Relaxed structures: Zn3GeO4

Biaxial strain was applied to Zn3GeO4 in the (0001) plane. Positive strain is tensile. Indices refer to the conventional cell of the ordered crystal (R3m). The atoms and the rest of the lattice relaxed, so that the only stress is the imposed one.

Zn3GeO4 (R3m), relaxed in LDA (CP2K):
{"group": "R3m", "cell": {"a": 3.307, "c": 30.149}, "sites": [["Ge", "3a", 0, 0, 0.9222], ["O", "3a", 0, 0, 0.1066], ["O", "3a", 0, 0, 0.2446], ["O", "3a", 0, 0, 0.3565], ["O", "3a", 0, 0, 0.8573], ["Zn", "3a", 0, 0, 0.0029], ["Zn", "3a", 0, 0, 0.1715], ["Zn", "3a", 0, 0, 0.4214]]}

Zn3GeO4 (R3m), -1% biaxial strain in the (0001) plane, relaxed in rev-vdW-DF2 (VASP):
{"group": "R3m", "cell": {"a": 3.335, "c": 30.949}, "sites": [["Ge", "3a", 0, 0, 0.9222], ["O", "3a", 0, 0, 0.1069], ["O", "3a", 0, 0, 0.2446], ["O", "3a", 0, 0, 0.3568], ["O", "3a", 0, 0, 0.8575], ["Zn", "3a", 0, 0, 0.0027], ["Zn", "3a", 0, 0, 0.1714], ["Zn", "3a", 0, 0, 0.4211]]}

Zn3GeO4 (R3m), -0.5% biaxial strain in the (0001) plane, relaxed in rev-vdW-DF2 (VASP):
{"group": "R3m", "cell": {"a": 3.352, "c": 30.824}, "sites": [["Ge", "3a", 0, 0, 0.922], ["O", "3a", 0, 0, 0.1068], ["O", "3a", 0, 0, 0.2446], ["O", "3a", 0, 0, 0.3567], ["O", "3a", 0, 0, 0.8573], ["Zn", "3a", 0, 0, 0.003], ["Zn", "3a", 0, 0, 0.1716], ["Zn", "3a", 0, 0, 0.4212]]}

Zn3GeO4 (R3m), +0.5% biaxial strain in the (0001) plane, relaxed in rev-vdW-DF2 (VASP):
{"group": "R3m", "cell": {"a": 3.386, "c": 30.57}, "sites": [["Ge", "3a", 0, 0, 0.9217], ["O", "3a", 0, 0, 0.1065], ["O", "3a", 0, 0, 0.2446], ["O", "3a", 0, 0, 0.3565], ["O", "3a", 0, 0, 0.8569], ["Zn", "3a", 0, 0, 0.0035], ["Zn", "3a", 0, 0, 0.1719], ["Zn", "3a", 0, 0, 0.4216]]}

Zn3GeO4 (R3m), +1% biaxial strain in the (0001) plane, relaxed in rev-vdW-DF2 (VASP):
{"group": "R3m", "cell": {"a": 3.403, "c": 30.443}, "sites": [["Ge", "3a", 0, 0, 0.9215], ["O", "3a", 0, 0, 0.1064], ["O", "3a", 0, 0, 0.2446], ["O", "3a", 0, 0, 0.3564], ["O", "3a", 0, 0, 0.8567], ["Zn", "3a", 0, 0, 0.0037], ["Zn", "3a", 0, 0, 0.172], ["Zn", "3a", 0, 0, 0.4218]]}

Zn3GeO4 (R3m), +1% biaxial strain in the (0001) plane, relaxed in LDA (CP2K):
{"group": "R3m", "cell": {"a": 3.338, "c": 29.897}, "sites": [["Ge", "3a", 0, 0, 0.078], ["O", "3a", 0, 0, 0.143], ["O", "3a", 0, 0, 0.6437], ["O", "3a", 0, 0, 0.7554], ["O", "3a", 0, 0, 0.8937], ["Zn", "3a", 0, 0, 0.5783], ["Zn", "3a", 0, 0, 0.8282], ["Zn", "3a", 0, 0, 0.9966]]}

Zn3GeO4 (R3m), +1% biaxial strain in the (0001) plane, other dimensions held, relaxed in rev-vdW-DF2 (VASP):
{"group": "R3m", "cell": {"a": 3.403, "c": 30.695}, "sites": [["Ge", "3a", 0, 0, 0.9214], ["O", "3a", 0, 0, 0.1066], ["O", "3a", 0, 0, 0.2445], ["O", "3a", 0, 0, 0.3565], ["O", "3a", 0, 0, 0.8569], ["Zn", "3a", 0, 0, 0.0035], ["Zn", "3a", 0, 0, 0.172], ["Zn", "3a", 0, 0, 0.4216]]}
